Tetragonal In4GaSbAs4 from first principles

In4GaSbAs4 was derived from In4GaPAs4 (I4mm; itself made from InAs by substitution) by replacing P by Sb.

Method
Structure relaxed by PBE in the program VASP. Relaxed separately: the machine-learned potential SevenNet-l3i5.

Computing times, on virtual CPUs of a shared server
Method | k-points | One run
PBE (VASP) | 7×7×7 | 3.3 min on 4 CPUs
r2SCAN (VASP) | 7×7×7 | 12 min on 4 CPUs
SevenNet-l3i5 | n/a | under 1 s on 1 CPU
One run is the wall time to compute the 10-atom cell from scratch, at fixed geometry with those k-points, plus any analysis of its bands, orbitals and charges, which differs between methods.

A machine-learned potential finds that this structure, once disturbed, distorts and gains at least 129 meV per atom. The density of states is a broadened average over interpolated bands, and can be 20% or more from the value at the Fermi level itself.

Structure
The crystal is tetragonal (I4mm). Its primitive cell in extended XYZ format, in Å:
10
Lattice="3.999 0 0 0 0 -3.999 1.9995 15.4658 1.9995" pbc="T T T"
Sb 1.999 8.602 -1.999
Ga 1.999 5.793 -1.999
As 3.999 0.156 0
As 1.999 3.139 -1.999
As 3.999 5.894 0
As 3.999 12.407 0
In 3.999 3.13 0
In 3.999 9.69 0
In 1.999 12.812 -1.999
In 1.999 0.24 -1.999

Properties
Property | Method and value
Formation energy (eV/atom) | PBE gives 0.006, SevenNet-l3i5 gives −0.028
Volume per atom (Å³) | PBE gives 24.73, SevenNet-l3i5 gives 24.65
Density of states at E_F (states/eV per atom) | PBE gives 0.46

It has no band gap in PBE. With 10×10×10 k-points in place of 7×7×7, PBE gives a density of states at E_F of 0.51 states/eV per atom. Local-orbital LDA in the program CP2K disagrees on the volume per atom, giving 22.49 Å³. The tight-binding model GFN1-xTB has no result, as it failed a test of convergence.

Stability
At 0 K, SevenNet-l3i5 finds it unstable, with imaginary vibration at the zone centre (down to 88i cm⁻¹).